Crystal record: SnGeSe4 (P2221)

This crystal was modelled from GeSe2 (I-42d) by making a 2 + 2 superlattice of Ge and Si (001) planes, then replacing Si by Sn.

Method
GPAW relaxed the cell in PBEsol, with GPAW's PBE PAW data sets, plane waves to 550 eV, Gaussian smearing of 0.02 eV. That geometry also served for the hybrid HSE03 (VASP) and mBJ (VASP). A copy was also relaxed with the machine-learned potential SevenNet-l3i5.

Computing times, on virtual CPUs of a shared server
Method | k-points | One run
PBEsol (GPAW) | 5×5×3 | 2.8 min on 2 CPUs
mBJ (VASP) | 5×5×3 | not given
HSE03 (VASP) | 3×3×2 | not given
SevenNet-l3i5 | n/a | under 1 s on 1 CPU
One run is the wall time to compute the 12-atom cell from scratch, at fixed geometry with those k-points, plus any analysis of its bands, orbitals and charges, which differs between methods.

Properties
Property | Method and value
Band gap (eV) | PBEsol gives 1.25, HSE03 gives 2.01, mBJ gives 1.98
Formation energy (eV/atom) | PBEsol gives −0.246, SevenNet-l3i5 gives −0.290
Volume per atom (Å³) | PBEsol gives 28.55, SevenNet-l3i5 gives 32.12
Bulk modulus (GPa) | SevenNet-l3i5 gives 13
Harmonic-mean electron mass (m_e) | PBEsol gives 0.219, mBJ gives 0.443
Harmonic-mean hole mass (m_e) | PBEsol gives 0.36

In PBEsol the gap is direct; the valence edge is mainly Se p; the conduction edge is mainly Se p and Sn s.

Stability
At 0 K, SevenNet-l3i5 finds no imaginary vibration in a supercell of 48 atoms.

Structure
data_SnGeSe4
_symmetry_space_group_name_H-M 'P2221'
_symmetry_Int_Tables_number 17
_cell_length_a 5.812
_cell_length_b 10.174
_cell_length_c 5.794
_cell_angle_alpha 90
_cell_angle_beta 90
_cell_angle_gamma 90
loop_
_atom_site_label
_atom_site_fract_x
_atom_site_fract_y
_atom_site_fract_z
Sn1 0.5 0.1333 0.25
Ge1 0 0.3831 0.25
Se1 0.2258 0 0
Se2 0.2538 0.5 0
Se3 0.2339 0.2647 0.5137

Sn has 4 Se at 2.54 to 2.55 Å; Ge has 4 Se at 2.37 to 2.39 Å.